Relaxed structures: Nb2AlC

In Nb2AlC, one Nb atom in 16 was replaced by Mo, Hf or W. All runs used one cell of 32 atoms, in which the atoms and the lattice relaxed.

Mo substituting for Nb in Nb2AlC (P63/mmc), 1 in 16, relaxed in r2SCAN:
{"group": "P3m1", "cell": {"a": 6.203, "c": 13.898}, "sites": [["Al", "1a", 0, 0, 0.7505], ["Al", "1c", "2/3", "1/3", 0.25], ["Al", "3d", 0.0004, 0.5002, 0.7506], ["Al", "3d", 0.162, 0.3241, 0.248], ["C", "1b", "1/3", "2/3", 0.0005], ["C", "1b", "1/3", "2/3", 0.4994], ["C", "3d", 0.3334, 0.1667, 0.0015], ["C", "3d", 0.3342, 0.1671, 0.4996], ["Mo", "1a", 0, 0, 0.0873], ["Nb", "1a", 0, 0, 0.4116], ["Nb", "1c", "2/3", "1/3", 0.5893], ["Nb", "1c", "2/3", "1/3", 0.9118], ["Nb", "3d", 0.0003, 0.5002, 0.4091], ["Nb", "3d", 0.0006, 0.5003, 0.0897], ["Nb", "3d", 0.1665, 0.3329, 0.9119], ["Nb", "3d", 0.1668, 0.3337, 0.5894]]}

Mo substituting for Nb in Nb2AlC (P63/mmc), 1 in 16, relaxed in PBE:
{"group": "P3m1", "cell": {"a": 6.231, "c": 13.883}, "sites": [["Al", "1a", 0, 0, 0.7505], ["Al", "1c", "2/3", "1/3", 0.25], ["Al", "3d", 0.0003, 0.5001, 0.7506], ["Al", "3d", 0.1621, 0.3242, 0.2481], ["C", "1b", "1/3", "2/3", 0.0005], ["C", "1b", "1/3", "2/3", 0.4994], ["C", "3d", 0.3334, 0.1667, 0.0015], ["C", "3d", 0.3343, 0.1671, 0.4996], ["Mo", "1a", 0, 0, 0.0865], ["Nb", "1a", 0, 0, 0.412], ["Nb", "1c", "2/3", "1/3", 0.5888], ["Nb", "1c", "2/3", "1/3", 0.9122], ["Nb", "3d", 0.0003, 0.5002, 0.4096], ["Nb", "3d", 0.0006, 0.5003, 0.0894], ["Nb", "3d", 0.1665, 0.333, 0.9124], ["Nb", "3d", 0.1668, 0.3337, 0.5889]]}

Hf substituting for Nb in Nb2AlC (P63/mmc), 1 in 16, relaxed in r2SCAN:
{"group": "P3m1", "cell": {"a": 6.219, "c": 13.998}, "sites": [["Al", "1a", 0, 0, 0.7497], ["Al", "1c", "2/3", "1/3", 0.2493], ["Al", "3d", 0.0008, 0.5004, 0.7494], ["Al", "3d", 0.1699, 0.3398, 0.2521], ["C", "1b", "1/3", "2/3", 0.5004], ["C", "1b", "1/3", "2/3", 0.9994], ["C", "3d", 0.3328, 0.1664, 0.5004], ["C", "3d", 0.3351, 0.1676, 0.9986], ["Hf", "1a", 0, 0, 0.0921], ["Nb", "1a", 0, 0, 0.4101], ["Nb", "1c", "2/3", "1/3", 0.5896], ["Nb", "1c", "2/3", "1/3", 0.9091], ["Nb", "3d", 0.1666, 0.3331, 0.5893], ["Nb", "3d", 0.1668, 0.3335, 0.9098], ["Nb", "3d", 0.5003, 0.0006, 0.412], ["Nb", "3d", 0.5005, 0.001, 0.0885]]}

Hf substituting for Nb in Nb2AlC (P63/mmc), 1 in 16, relaxed in PBE:
{"group": "P3m1", "cell": {"a": 6.244, "c": 13.994}, "sites": [["Al", "1a", 0, 0, 0.7496], ["Al", "1c", "2/3", "1/3", 0.2493], ["Al", "3d", 0.0008, 0.5004, 0.7493], ["Al", "3d", 0.1702, 0.3403, 0.2523], ["C", "1b", "1/3", "2/3", 0.5005], ["C", "1b", "1/3", "2/3", 0.9994], ["C", "3d", 0.3328, 0.1664, 0.5004], ["C", "3d", 0.3351, 0.1676, 0.9985], ["Hf", "1a", 0, 0, 0.092], ["Nb", "1a", 0, 0, 0.4106], ["Nb", "1c", "2/3", "1/3", 0.5893], ["Nb", "1c", "2/3", "1/3", 0.9094], ["Nb", "3d", 0.1666, 0.3331, 0.589], ["Nb", "3d", 0.1668, 0.3335, 0.9101], ["Nb", "3d", 0.5003, 0.0006, 0.4124], ["Nb", "3d", 0.5005, 0.001, 0.088]]}

W substituting for Nb in Nb2AlC (P63/mmc), 1 in 16, relaxed in r2SCAN:
{"group": "P3m1", "cell": {"a": 6.2, "c": 13.899}, "sites": [["Al", "1a", 0, 0, 0.7504], ["Al", "1c", "2/3", "1/3", 0.2501], ["Al", "3d", 0.1618, 0.3235, 0.248], ["Al", "3d", 0.5004, 0.0008, 0.7506], ["C", "1b", "1/3", "2/3", 0.0005], ["C", "1b", "1/3", "2/3", 0.4993], ["C", "3d", 0.3312, 0.1656, 0.0018], ["C", "3d", 0.3342, 0.1671, 0.4995], ["Nb", "1a", 0, 0, 0.4115], ["Nb", "1c", "2/3", "1/3", 0.589], ["Nb", "1c", "2/3", "1/3", 0.9126], ["Nb", "3d", 0.0004, 0.5002, 0.409], ["Nb", "3d", 0.001, 0.5005, 0.0902], ["Nb", "3d", 0.1667, 0.3334, 0.9116], ["Nb", "3d", 0.1668, 0.3337, 0.5893], ["W", "1a", 0, 0, 0.0866]]}

W substituting for Nb in Nb2AlC (P63/mmc), 1 in 16, relaxed in PBE:
{"group": "P3m1", "cell": {"a": 6.229, "c": 13.89}, "sites": [["Al", "1a", 0, 0, 0.7503], ["Al", "1c", "2/3", "1/3", 0.2501], ["Al", "3d", 0.1621, 0.3241, 0.2482], ["Al", "3d", 0.5004, 0.0007, 0.7505], ["C", "1b", "1/3", "2/3", 0.0005], ["C", "1b", "1/3", "2/3", 0.4993], ["C", "3d", 0.3315, 0.1657, 0.0017], ["C", "3d", 0.3342, 0.1671, 0.4995], ["Nb", "1a", 0, 0, 0.412], ["Nb", "1c", "2/3", "1/3", 0.5886], ["Nb", "1c", "2/3", "1/3", 0.913], ["Nb", "3d", 0.0003, 0.5002, 0.4095], ["Nb", "3d", 0.0009, 0.5005, 0.0897], ["Nb", "3d", 0.1667, 0.3335, 0.912], ["Nb", "3d", 0.1669, 0.3337, 0.5889], ["W", "1a", 0, 0, 0.0862]]}
